Relaxed structures: Cs2LiInCl6

In Cs2LiInCl6, every Cs atom was replaced by K, Rb or Tl. Each began in the structure of Cs2LiInCl6, and the atoms and the lattice relaxed within its symmetry.

Rb2LiInCl6 (P4/mmm), held on the lattice of Cs2LiInCl6, relaxed in PBEsol (GPAW):
{"group": "P4/mmm", "cell": {"a": 5.14, "c": 10.554}, "sites": [["Cl", "2e", 0, 0.5, 0.5], ["Cl", "2f", 0, 0.5, 0], ["Cl", "2g", 0, 0, 0.2287], ["In", "1a", 0, 0, 0], ["Li", "1b", 0, 0, 0.5], ["Rb", "2h", 0.5, 0.5, 0.302]]}
